Orthorhombic PtCdSn8 from first principles

This crystal was built from PdCdSn8 (C2; itself made from AuSn4 by substitution) by replacing Pd by Pt.

We optimised the atoms and lattice with plane-wave PBEsol in VASP, keeping the symmetry. For comparison we relaxed it with the machine-learned potential PET-OMat-S and LAK (VASP).

Computing times, on virtual CPUs of a shared server
Method | k-points | One run
PBEsol (VASP) | 6×6×5 | 4.2 min on 2 CPUs
LAK (VASP) | 6×6×5 | 3.3 min on 12 CPUs
PET-OMat-S | n/a | under 1 s on 1 CPU
One run is the wall time to compute the 10-atom cell from scratch, at fixed geometry with those k-points, plus any analysis of its bands, orbitals and charges, which differs between methods.

The density of states is a broadened average over interpolated bands, and can be 20% or more from the value at the Fermi level itself.

data_PtCdSn8
_symmetry_space_group_name_H-M 'C222'
_symmetry_Int_Tables_number 21
_cell_length_a 6.574
_cell_length_b 11.565
_cell_length_c 6.599
_cell_angle_alpha 90
_cell_angle_beta 90
_cell_angle_gamma 90
loop_
_atom_site_label
_atom_site_fract_x
_atom_site_fract_y
_atom_site_fract_z
Pt1 0 0 0
Cd1 0 0.5 0.5
Sn1 0.327 0.1276 0.1524
Sn2 0.1457 0.1329 0.678

Property | PBEsol | PET-OMat-S | LAK
Formation energy (eV/atom) | −0.140 | −0.100 | n/a
Volume per atom (Å³) | 25.08 | 26.68 | 28.34
Bulk modulus (GPa) | n/a | 46 | n/a
Density of states at E_F (states/eV per atom) | 0.46 | n/a | 0.47

It has no band gap in PBEsol.

At 0 K, PET-OMat-S finds a vibration that is very soft or unstable.